Relaxed structures: CaCo2SiP

In CaCo2SiP, one Co atom in 10 was replaced by Fe, Ru or Rh. All runs used one cell of 25 atoms, in which the atoms and the lattice relaxed.

CaCo2SiP (I4mm), relaxed in r2SCAN+rVV10:
{"group": "I4mm", "cell": {"a": 3.791, "c": 9.756}, "sites": [["Ca", "2a", 0, 0, 0.9995], ["Co", "4b", 0, 0.5, 0.2556], ["P", "2a", 0, 0, 0.3733], ["Si", "2a", 0, 0, 0.6317]]}

Fe substituting for Co in CaCo2SiP (I4mm), 1 in 10, relaxed in r2SCAN:
25
Lattice="-1.9021 -5.7079 4.9008 5.7063 -1.9027 4.9008 1.9021 5.7079 4.9008" pbc="T T T"
Ca 0.001 -0.001 0.007
Co 0.002 -1.9 2.398
Co 1.894 0.011 2.395
Ca 1.901 -1.901 4.908
Ca 1.902 1.903 4.905
P 0 -3.805 6.151
P 3.808 -3.803 6.152
P 3.8 -0.002 6.152
P 3.821 3.805 6.169
Co 1.906 -3.808 7.297
Co 0.008 -1.914 7.296
Co 3.804 -1.903 7.297
Co 1.9 -0.002 7.299
Co 5.703 0.003 7.297
Co 3.794 1.891 7.296
Si 1.902 -5.725 8.491
Si 1.903 -1.906 8.499
Si 5.705 -1.9 8.499
Si 1.902 1.903 8.503
Si 5.706 1.92 8.491
Ca 3.802 -3.807 9.805
Ca 3.807 0.001 9.805
P 5.69 -1.903 11.07
Fe 3.804 -1.903 12.186
Co 5.716 0.012 12.197

Fe substituting for Co in CaCo2SiP (I4mm), 1 in 10, relaxed in PBEsol:
25
Lattice="-1.8947 -5.6867 4.8466 5.6843 -1.8957 4.8466 1.8947 5.6867 4.8466" pbc="T T T"
Ca 0.001 -0.001 0.005
Co 0.001 -1.895 2.367
Co 1.888 0.009 2.364
Ca 1.895 1.896 4.849
Ca 1.894 -1.895 4.852
P 0 -3.791 6.077
P 3.792 -3.789 6.076
P 3.787 -0.002 6.076
P 3.803 3.791 6.091
Co 1.897 -3.793 7.212
Co 0.007 -1.904 7.211
Co 3.79 -1.896 7.212
Co 1.894 -0.001 7.214
Co 5.682 0.002 7.212
Co 3.782 1.885 7.211
Si 1.895 -5.701 8.417
Si 1.896 -1.897 8.422
Si 5.683 -1.894 8.422
Si 1.895 1.896 8.426
Si 5.684 1.909 8.417
Ca 3.787 -3.792 9.695
Ca 3.792 0.001 9.695
P 5.671 -1.895 10.938
Fe 3.79 -1.896 12.049
Co 5.691 0.01 12.058

Fe substituting for Co in CaCo2SiP (I4mm), 1 in 10, relaxed in r2SCAN+rVV10:
25
Lattice="-1.8973 -5.6935 4.8795 5.692 -1.8979 4.8795 1.8973 5.6935 4.8795" pbc="T T T"
Ca 0.001 -0.001 0.007
Co 0.002 -1.895 2.387
Co 1.889 0.011 2.384
Ca 1.896 -1.897 4.886
Ca 1.897 1.898 4.883
P 0 -3.796 6.12
P 3.799 -3.794 6.119
P 3.791 -0.002 6.119
P 3.811 3.796 6.136
Co 1.901 -3.798 7.265
Co 0.008 -1.909 7.264
Co 3.795 -1.898 7.266
Co 1.896 -0.003 7.267
Co 5.688 0.003 7.265
Co 3.785 1.886 7.264
Si 1.898 -5.71 8.461
Si 1.898 -1.901 8.469
Si 5.691 -1.895 8.469
Si 1.897 1.898 8.473
Si 5.692 1.914 8.461
Ca 3.792 -3.797 9.762
Ca 3.797 0.002 9.762
P 5.676 -1.898 11.016
Fe 3.795 -1.898 12.133
Co 5.702 0.011 12.144

Ru substituting for Co in CaCo2SiP (I4mm), 1 in 10, relaxed in r2SCAN:
25
Lattice="-1.9168 -5.7428 4.9038 5.7504 -1.9143 4.9038 1.9168 5.7428 4.9038" pbc="T T T"
Co -0.013 -1.911 2.403
Co 1.893 0.021 2.393
Si 0.001 0.002 3.599
Ca 1.919 -1.92 4.913
Ca 5.748 -1.908 4.913
Ca 1.917 1.914 4.909
P 0.057 0.002 6.147
P 3.777 3.827 6.147
P 0 -3.829 6.156
P 3.833 -3.827 6.161
P 3.834 -0.002 6.161
Co 1.92 -3.82 7.297
Co 0.023 -1.936 7.297
Co 3.834 -1.914 7.307
Co 1.93 -0.003 7.307
Co 5.747 -0.009 7.297
Co 3.812 1.891 7.304
Si 1.914 -5.698 8.517
Si 1.916 -1.916 8.503
Si 1.917 1.914 8.507
Si 5.753 1.869 8.517
Ca 3.839 -3.834 9.804
Ca 3.828 0.005 9.804
Ru 3.834 -1.914 12.2
Co 5.772 0.023 12.207

Ru substituting for Co in CaCo2SiP (I4mm), 1 in 10, relaxed in PBEsol:
25
Lattice="-1.9093 -5.7202 4.8518 5.7279 -1.9067 4.8518 1.9093 5.7202 4.8518" pbc="T T T"
Co -0.014 -1.905 2.375
Co 1.888 0.018 2.363
Si 0.001 0.002 3.575
Ca 1.912 -1.912 4.859
Ca 5.725 -1.901 4.859
Ca 1.909 1.907 4.856
P 0 -3.813 6.085
P 3.818 -3.812 6.091
P 0.06 0.002 6.073
P 3.819 -0.002 6.091
P 3.759 3.811 6.073
Co 1.911 -3.805 7.214
Co 0.021 -1.924 7.215
Co 3.819 -1.907 7.224
Co 1.923 -0.001 7.227
Co 5.727 -0.009 7.214
Co 3.8 1.886 7.222
Si 1.905 -5.672 8.446
Si 1.908 -1.908 8.427
Si 1.909 1.907 8.432
Si 5.732 1.858 8.446
Ca 3.825 -3.818 9.698
Ca 3.813 0.004 9.698
Ru 3.819 -1.907 12.069
Co 5.746 0.021 12.074

Ru substituting for Co in CaCo2SiP (I4mm), 1 in 10, relaxed in r2SCAN+rVV10:
25
Lattice="-1.9119 -5.7279 4.883 5.7358 -1.9093 4.883 1.9119 5.7279 4.883" pbc="T T T"
Co -0.013 -1.906 2.393
Co 1.889 0.021 2.382
Si 0.001 0.002 3.591
Ca 1.915 -1.915 4.892
Ca 5.733 -1.903 4.892
Ca 1.912 1.909 4.888
P 0 -3.819 6.124
P 3.824 -3.817 6.13
P 0.057 0.001 6.115
P 3.824 -0.002 6.13
P 3.766 3.817 6.115
Co 1.915 -3.81 7.265
Co 0.023 -1.931 7.266
Co 3.824 -1.909 7.275
Co 1.925 -0.003 7.276
Co 5.732 -0.008 7.265
Co 3.802 1.886 7.272
Si 1.909 -5.682 8.487
Si 1.911 -1.911 8.474
Si 1.912 1.909 8.478
Si 5.739 1.863 8.487
Ca 3.83 -3.823 9.763
Ca 3.818 0.005 9.763
Ru 3.824 -1.909 12.148
Co 5.758 0.023 12.155

Rh substituting for Co in CaCo2SiP (I4mm), 1 in 10, relaxed in r2SCAN:
25
Lattice="-1.9164 -5.7364 4.8976 5.7491 -1.9121 4.8976 1.9164 5.7364 4.8976" pbc="T T T"
Co -0.017 -1.912 2.398
Co 1.902 0.009 2.39
Si 0.004 -0.002 3.6
Ca 1.921 -1.92 4.902
Ca 5.744 -1.904 4.902
Ca 1.916 1.912 4.903
P 0 -3.824 6.145
P 0.079 0.001 6.114
P 3.754 3.823 6.114
P 3.827 -3.826 6.15
P 3.838 0.002 6.15
Co 1.915 -3.812 7.288
Co 0.014 -1.921 7.287
Co 3.833 -1.912 7.298
Co 1.933 0 7.296
Co 5.751 -0.012 7.288
Co 3.822 1.903 7.296
Si 1.914 -5.67 8.522
Si 1.913 -1.91 8.498
Si 5.752 1.845 8.522
Si 1.916 1.912 8.497
Ca 3.842 -3.825 9.796
Ca 3.823 0 9.796
Rh 3.833 -1.912 12.204
Co 5.76 0.009 12.193

Rh substituting for Co in CaCo2SiP (I4mm), 1 in 10, relaxed in PBEsol:
25
Lattice="-1.9094 -5.7148 4.8474 5.7282 -1.905 4.8474 1.9094 5.7148 4.8474" pbc="T T T"
Co -0.018 -1.906 2.371
Co 1.897 0.006 2.36
Si 0.004 -0.002 3.575
Ca 1.914 -1.912 4.851
Ca 5.723 -1.898 4.851
Ca 1.909 1.905 4.852
P 0.079 0.002 6.047
P 3.74 3.808 6.047
P 0 -3.81 6.078
P 3.813 -3.813 6.084
P 3.824 0.003 6.084
Co 1.907 -3.797 7.207
Co 0.012 -1.911 7.207
Co 3.819 -1.905 7.218
Co 1.928 0.001 7.218
Co 5.731 -0.013 7.207
Co 3.81 1.898 7.217
Si 1.905 -1.903 8.422
Si 1.909 1.905 8.424
Si 1.906 -5.647 8.451
Si 5.732 1.837 8.451
Ca 3.828 -3.81 9.693
Ca 3.809 0 9.693
Rh 3.819 -1.905 12.076
Co 5.737 0.007 12.065

Rh substituting for Co in CaCo2SiP (I4mm), 1 in 10, relaxed in r2SCAN+rVV10:
25
Lattice="-1.9111 -5.7206 4.8795 5.7333 -1.9069 4.8795 1.9111 5.7206 4.8795" pbc="T T T"
Co -0.016 -1.907 2.389
Co 1.897 0.009 2.38
Si 0.004 -0.002 3.592
Ca 1.916 -1.915 4.884
Ca 5.728 -1.899 4.884
Ca 1.911 1.907 4.885
P 0 -3.814 6.117
P 3.817 -3.816 6.123
P 0.078 0.001 6.086
P 3.828 0.002 6.123
P 3.744 3.812 6.086
Co 1.91 -3.802 7.26
Co 0.014 -1.916 7.26
Co 3.822 -1.907 7.27
Co 1.928 0 7.269
Co 5.735 -0.012 7.26
Co 3.811 1.897 7.269
Si 1.908 -5.654 8.497
Si 1.907 -1.905 8.472
Si 5.736 1.84 8.497
Si 1.911 1.907 8.473
Ca 3.832 -3.813 9.76
Ca 3.813 0 9.76
Co 5.745 0.009 12.148
Rh 3.822 -1.907 12.158
